Trigonal Rh4SbAs3Se4 from first principles

Rh4SbAs3Se4 was built from RhSbSe (P213) by replacing 75% of the Sb by As in an ordered pattern.

How was it computed?
We optimised the atoms and lattice with plane-wave HSE06, keeping the symmetry. For comparison we relaxed it with r2SCAN and r2SCAN+SOC.

Computing times, on virtual CPUs of a shared AMD EPYC server
Method | k-points | One run
HSE06 | 3×3×3 | 87 s on 2 CPUs
r2SCAN | 4×4×4 | 62 s on 1 CPU
r2SCAN+SOC | 4×4×4 | 82 s on 2 CPUs
DD-r2SCANH+SOC | 2×2×2 | 2.5 min on 4 CPUs
One run is the wall time to compute the 12-atom cell from scratch, at fixed geometry with those k-points, plus any analysis of its bands, orbitals and charges, which differs between methods. One run of DD-r2SCANH+SOC leaves out the run for its permittivity. Semilocal runs correct the energies, forces and stresses of HSE06 for a coarse k-mesh, and a single run's time leaves them out.

The HSE06 k-mesh is coarse, which can put its gap about 0.05 eV off.

What does the calculation predict?
Property | Method and value
Band gap (eV) | HSE06 gives 1.34, r2SCAN gives 0.89, r2SCAN+SOC gives 0.86
Formation energy (eV/atom) | HSE06 gives −0.779, r2SCAN gives −0.639, r2SCAN+SOC gives −0.636
Volume per atom (Å³) | HSE06 gives 17.99, r2SCAN gives 18.35, r2SCAN+SOC gives 18.35
Harmonic-mean electron mass (m_e) | r2SCAN gives 0.493, r2SCAN+SOC gives 0.343
Harmonic-mean hole mass (m_e) | r2SCAN gives 0.36, r2SCAN+SOC gives 0.36

In HSE06 the gap is indirect.

What is known of its stability?
At 0 K, HSE06 finds no imaginary vibration at the zone centre. Its HSE06 energy of mixing from RhSbSe and RhAsSe in the P213 structure is +21 meV/atom.

Where are the atoms?
The crystal is trigonal (R3). Its primitive cell in extended XYZ format, in Å:
12
Lattice="5.9987 -0.0314 -0.0314 -0.0314 5.9987 -0.0314 -0.0314 -0.0314 5.9987" pbc="T T T"
Se 5.195 5.195 5.195
Se 3.795 0.755 2.16
Se 2.16 3.795 0.755
Se 0.755 2.16 3.795
Rh 1.462 1.462 1.462
Rh 1.42 4.512 4.457
Rh 4.457 1.42 4.512
Rh 4.512 4.457 1.42
Sb 3.727 3.727 3.727
As 5.2 2.179 0.754
As 0.754 5.2 2.179
As 2.179 0.754 5.2